HfNbN (P4/nmm)

This crystal was modelled from TaNbN (P4/nmm; itself made from TaMoN by substitution) by replacing Ta by Hf.

Method
The geometry is from PBEsol (our DFT code, 420 eV cutoff) under symmetry constraints. Values from the machine-learned potential PET-OMat-S follow a separate relaxation.

Computing times, on virtual CPUs of a shared Intel Xeon (Granite Rapids) server
Method | k-points | One run
PBEsol (our DFT code) | 12×12×5 | 54 s on 1 CPU
r2SCAN (our DFT code) | 12×12×5 | 3.3 min on 1 CPU
PET-OMat-S | n/a | under 1 s on 1 CPU
One run is the wall time to compute the 6-atom cell from scratch, at fixed geometry with those k-points, plus any analysis of its bands, orbitals and charges, which differs between methods.

The plasma energy is the unscreened one, from the bands' slopes on the Fermi surface, which was sampled on a fine grid of its own, and not on the k-mesh. It is not the plasmon's energy, which is shifted by transitions between bands. Among metals that have been measured, Drude fits to optical data mostly come within 10% of such values for simple and noble metals. They are up to about 40% lower for transition metals and their compounds, and lower still for strongly correlated ones. The mean over directions is a root mean square. Spin-orbit coupling can matter with Hf: in tests on metals with 5d elements, it lowered the plasma energy by 5% typically and 17% at most. The resistivity is only the part that phonons cause in a perfect, ordered crystal, by the Boltzmann equation with harmonic phonons and no thermal expansion. In tests, half of 39 compounds measured 1.2 to 2 times PBEsol's, in part from their defects. A third measured more, carbides often several times as much, and a few somewhat less. Spin-orbit coupling is left out, and can matter with Hf: in tests with Ta, W, Re, Ir and Pt, leaving it out put the resistivity 4 to 36% low. The mean over directions is the inverse of the mean conductivity, and is near a polycrystal's value.

Structure
The crystal is tetragonal (P4/nmm). Its primitive cell in JSON:
{"lattice_angstrom": [[3.2609, 0.0, 0.0], [0.0, 3.2609, 0.0], [0.0, 0.0, 7.781]], "species": ["N", "N", "Nb", "Nb", "Hf", "Hf"], "fractional": [[0.0, 0.5, 0.3654], [0.5, 0.0, 0.6346], [0.5, 0.0, 0.9128], [0.0, 0.5, 0.0872], [0.0, 0.5, 0.6451], [0.5, 0.0, 0.3549]]}

Properties
Method | Formation energy (eV/atom) | Volume per atom (Å³) | Resistivity from phonons at 300 K (mean over directions), in μΩ cm | Drude plasma energy (mean over directions), in eV
PBEsol | −1.213 | 13.79 | 24.5 | 4.77
PET-OMat-S | −1.159 | 14.24 | n/a | n/a

It has no band gap in PBEsol, and the states at the Fermi level are mainly Nb d and Hf d. Local-orbital LDA in the program SIESTA disagrees on the formation energy, giving −1.547 eV/atom.

Stability
At 0 K, PBEsol finds no imaginary vibration in a supercell of 108 atoms.